Relaxed structures: Se

In pure Se, one Se atom in 27 was replaced by Br or Sb. All runs used one cell of 27 atoms, in which the atoms and the lattice relaxed.

Br substituting for Se in Se (P3221), 1 in 27, spin-polarized, relaxed in PBEsol (VASP):
27
Lattice="-0.0041 -7.1552 5.1524 -6.0112 -3.4706 -4.9898 6.1986 -3.574 -5.1524" pbc="T T T"
Se -0.395 -6.086 -8.443
Se 1.11 -7.003 -6.756
Se 3.712 -7.928 -5.075
Se 1.639 -4.456 -5.121
Se 5.659 -4.377 -5.139
Se 1.721 -11.58 -4.96
Se -0.372 -7.856 -5.014
Se -2.558 -4.407 -5.046
Se 3.779 -6.131 -3.429
Se 1.622 -2.711 -3.44
Se 1.682 -9.829 -3.303
Se -2.442 -9.702 -3.29
Br -4.338 -6.418 -3.29
Se -0.446 -6.103 -3.332
Se -2.63 -2.678 -3.314
Se 1.254 -6.895 -1.771
Se 3.118 -3.62 -1.783
Se 5.241 -7.058 -1.697
Se -1.04 -3.519 -1.668
Se 3.184 -10.717 -1.622
Se -1.022 -10.639 -1.549
Se -2.594 -7.294 -1.239
Se 1.56 -4.896 -0.352
Se 3.67 -7.93 -0.042
Se -0.71 -8.028 0.18
Se -0.545 -6.161 1.741
Se 0.936 -7.1 3.423

Sb substituting for Se in Se (P3221), 1 in 27, relaxed in PBEsol (VASP):
27
Lattice="0.0334 -6.9652 5.1037 -6.0778 -3.509 -5.187 6.0153 -3.5115 -5.1037" pbc="T T T"
Se -0.635 -6.004 -8.58
Se 0.922 -6.901 -6.859
Se 1.477 -11.336 -5.157
Se -0.561 -7.883 -5.156
Se 1.466 -4.385 -5.125
Se 5.441 -4.292 -5.114
Se -2.713 -4.488 -5.023
Se -2.503 -9.676 -3.477
Se 3.553 -6.115 -3.453
Sb -4.661 -5.939 -3.477
Se 1.495 -9.609 -3.446
Se -0.493 -6.19 -3.403
Se -2.571 -2.666 -3.417
Se 1.484 -2.631 -3.423
Se -1.005 -10.519 -1.805
Se 5.202 -6.903 -1.847
Se 3.023 -10.47 -1.745
Se 1.06 -7.105 -1.738
Se -2.958 -6.975 -1.718
Se -1.004 -3.509 -1.738
Se 2.989 -3.479 -1.713
Se -0.434 -7.967 -0.028
Se 3.556 -7.885 0.038
Se -2.516 -4.382 -0.029
Se 1.463 -4.423 -0.048
Se -0.449 -6.165 1.637
Se 1.051 -6.953 3.39
